Relaxed structures: Nb2BiS6

Biaxial strain was applied to Nb2BiS6 in the (001) plane. Positive strain is tensile. Indices refer to the conventional cell of the ordered crystal (C2/m). The atoms and the rest of the lattice relaxed, so that the only stress is the imposed one.

Nb2BiS6 (C2/m), -0.5% biaxial strain in the (001) plane, relaxed in r2SCAN (our DFT code):
{"group": "C2/m", "cell": {"a": 11.544, "b": 4.802, "c": 8.43, "beta": 115.42}, "sites": [["Bi", "2a", 0, 0, 0], ["Nb", "4i", 0.1926, 0, 0.5843], ["S", "4i", 0.0124, 0, 0.68], ["S", "4i", 0.1567, 0.5, 0.1129], ["S", "4i", 0.1945, 0.5, 0.6029]]}

Nb2BiS6 (C2/m), -0.5% biaxial strain in the (001) plane, relaxed in PBEsol (GPAW):
{"group": "C2/m", "cell": {"a": 11.36, "b": 4.754, "c": 8.305, "beta": 115.5}, "sites": [["Bi", "2a", 0, 0, 0], ["Nb", "4i", 0.196, 0, 0.5836], ["S", "4i", 0.0123, 0, 0.6769], ["S", "4i", 0.1555, 0.5, 0.1066], ["S", "4i", 0.1995, 0.5, 0.6158]]}

Nb2BiS6 (C2/m), -1% biaxial strain in the (001) plane, relaxed in r2SCAN (our DFT code):
{"group": "C2/m", "cell": {"a": 11.486, "b": 4.778, "c": 8.432, "beta": 114.93}, "sites": [["Bi", "2a", 0, 0, 0], ["Nb", "4i", 0.1928, 0, 0.5853], ["S", "4i", 0.0113, 0, 0.6793], ["S", "4i", 0.1573, 0.5, 0.113], ["S", "4i", 0.1943, 0.5, 0.6039]]}

Nb2BiS6 (C2/m), -1% biaxial strain in the (001) plane, relaxed in PBEsol (GPAW):
{"group": "C2/m", "cell": {"a": 11.302, "b": 4.73, "c": 8.304, "beta": 115.04}, "sites": [["Bi", "2a", 0, 0, 0], ["Nb", "4i", 0.1963, 0, 0.5841], ["S", "4i", 0.0112, 0, 0.6761], ["S", "4i", 0.1562, 0.5, 0.1065], ["S", "4i", 0.1999, 0.5, 0.6178]]}

Nb2BiS6 (C2/m), -1.5% biaxial strain in the (001) plane, relaxed in r2SCAN (our DFT code):
{"group": "C2/m", "cell": {"a": 11.428, "b": 4.754, "c": 8.434, "beta": 114.47}, "sites": [["Bi", "2a", 0, 0, 0], ["Nb", "4i", 0.193, 0, 0.5862], ["S", "4i", 0.0102, 0, 0.6787], ["S", "4i", 0.1581, 0.5, 0.113], ["S", "4i", 0.1942, 0.5, 0.6049]]}

Nb2BiS6 (C2/m), -1.5% biaxial strain in the (001) plane, relaxed in PBEsol (GPAW):
{"group": "C2/m", "cell": {"a": 11.245, "b": 4.706, "c": 8.302, "beta": 114.56}, "sites": [["Bi", "2a", 0, 0, 0], ["Nb", "4i", 0.1967, 0, 0.5847], ["S", "4i", 0.01, 0, 0.6753], ["S", "4i", 0.1569, 0.5, 0.1062], ["S", "4i", 0.2004, 0.5, 0.6199]]}

Nb2BiS6 (C2/m), -1.5% biaxial strain in the (001) plane, other dimensions held, relaxed in r2SCAN (our DFT code):
{"group": "C2/m", "cell": {"a": 11.432, "b": 4.754, "c": 8.402, "beta": 115.56}, "sites": [["Bi", "2a", 0, 0, 0], ["Nb", "4i", 0.1939, 0, 0.585], ["S", "4i", 0.0121, 0, 0.68], ["S", "4i", 0.1583, 0.5, 0.108], ["S", "4i", 0.1945, 0.5, 0.6055]]}

Nb2BiS6 (C2/m), -1.5% biaxial strain in the (001) plane, other dimensions held, relaxed in PBEsol (GPAW):
{"group": "C2/m", "cell": {"a": 11.25, "b": 4.706, "c": 8.281, "beta": 115.67}, "sites": [["Bi", "2a", 0, 0, 0], ["Nb", "4i", 0.1975, 0, 0.5843], ["S", "4i", 0.0121, 0, 0.6768], ["S", "4i", 0.1572, 0.5, 0.1012], ["S", "4i", 0.2007, 0.5, 0.62]]}
